Computed properties of Ti2SSe2Te (Pm)

This crystal was modelled from Mo2SSe2Te (Pm; itself made from MoSe2 by substitution) by replacing Mo by Ti.

How was it computed?
We optimised the atoms and lattice with plane-wave r2SCAN+D3(BJ) in VASP, keeping the symmetry. We then ran the hybrid HSE06 (VASP) and LDA (GPAW) on the result. For comparison we relaxed it with rev-vdW-DF2 (VASP).

Computing times, on virtual CPUs of a shared Intel Xeon server
Method | k-points | One run
r2SCAN+D3(BJ) (VASP) | 6×10×3 | not given
r2SCAN+D3(BJ) (GPAW) | 6×10×3 | 7.2 min on 8 CPUs
rev-vdW-DF2 (VASP) | 6×10×3 | not given
LDA (GPAW) | 6×10×3 | 4.4 min on 6 CPUs
HSE06 (VASP) | 3×6×2 | not given
One run is the wall time to compute the 12-atom cell from scratch, at fixed geometry with those k-points, plus any analysis of its bands, orbitals and charges, which differs between methods.

Spin-orbit coupling is left out of the properties listed below, though the crystal holds Te. The formation energy's elemental references include the S8 molecule. The density of states is a broadened average over interpolated bands, and can be 20% or more from the value at the Fermi level itself.

Where are the atoms?
The crystal is monoclinic (Pm). Its primitive cell in POSCAR format:
Ti2SSe2Te
1.0
0 6.0696 0.0008
-3.498 0 0
0 0.0031 12.9922
S Se Ti Te
2 4 4 2
Direct
0.1607 0 0.1348
0.6612 0.5 0.1292
0.337 0.5 0.8731
0.3385 0.5 0.626
0.6631 0.5 0.3648
0.8401 0 0.6311
0.1763 0 0.7497
0.334 0.5 0.2338
0.666 0.5 0.7452
0.8235 0 0.237
0.1622 0 0.3829
0.8375 0 0.8924

What does the calculation predict?
Method | Band gap (eV) | Formation energy (eV/atom) | Volume per atom (Å³) | Density of states within 0.4 eV of E_F (states/eV per atom)
r2SCAN+D3(BJ) | 0.07 | −1.119 | 22.99 | n/a
HSE06 | 0.46 | n/a | n/a | n/a
rev-vdW-DF2 | 0.00 | −1.002 | 22.73 | 0.63
LDA | 0.00 | n/a | n/a | 0.63

The r2SCAN+D3(BJ) gap is so narrow that the bands may be crossed or inverted.